Li2GeMoS6 (R-3)

Li2GeMoS6 was built from Li2GeMoO6 (R-3; itself made from LiNbO3 by substitution) by replacing O by S.

Structure relaxed by r2SCAN in the program VASP. Also run on that structure: LDA (GPAW). Relaxed separately: PBEsol (VASP) and the machine-learned potential PET-MAD-S 1.6.

Computing times, on virtual CPUs of a shared Intel Xeon server
Method | k-points | One run
r2SCAN (VASP) | 7×7×7 | not given
PBEsol (VASP) | 7×7×7 | not given
LDA (GPAW) | 7×7×7 | 7.9 min on 4 CPUs
LAK (VASP) | 7×7×7 | not given
HSE06 (VASP) | 4×4×4 | not given
PET-MAD-S 1.6 | n/a | under 1 s on 1 CPU
One run is the wall time to compute the 10-atom cell from scratch, at fixed geometry with those k-points, plus any analysis of its bands, orbitals and charges, which differs between methods.

A machine-learned potential finds that this structure, once disturbed, distorts and gains at least 142 meV per atom. The formation energy's elemental references include the S8 molecule. The density of states is a broadened average over interpolated bands, and can be 20% or more from the value at the Fermi level itself.

The crystal is trigonal (R-3). Its primitive cell in extended XYZ format, in Å:
10
Lattice="3.0768 -1.7764 5.4283 0 3.5528 5.4283 -3.0768 -1.7764 5.4283" pbc="T T T"
Li 0 0 3.094
Li 0 0 13.191
S 1.082 -1.635 6.783
S 0.875 1.754 6.783
S -1.082 1.635 9.502
S 1.957 0.119 9.502
S -0.875 -1.754 9.502
S -1.957 -0.119 6.783
Ge 0 0 0
Mo 0 0 8.142

Property | Method and value
Formation energy (eV/atom) | r2SCAN gives −0.554, PBEsol gives −0.499
Volume per atom (Å³) | r2SCAN gives 17.80, PBEsol gives 17.19, PET-MAD-S 1.6 gives 17.61
Bulk modulus (GPa) | PET-MAD-S 1.6 gives 58
Density of states at E_F (states/eV per atom) | r2SCAN gives 0.16, PBEsol gives 0.26, LDA gives 0.25

It has no band gap in r2SCAN, and the states at the Fermi level are mainly S p and Mo d.

At 0 K, PET-MAD-S 1.6 finds it unstable, with imaginary vibration at the zone centre (down to 122i cm⁻¹).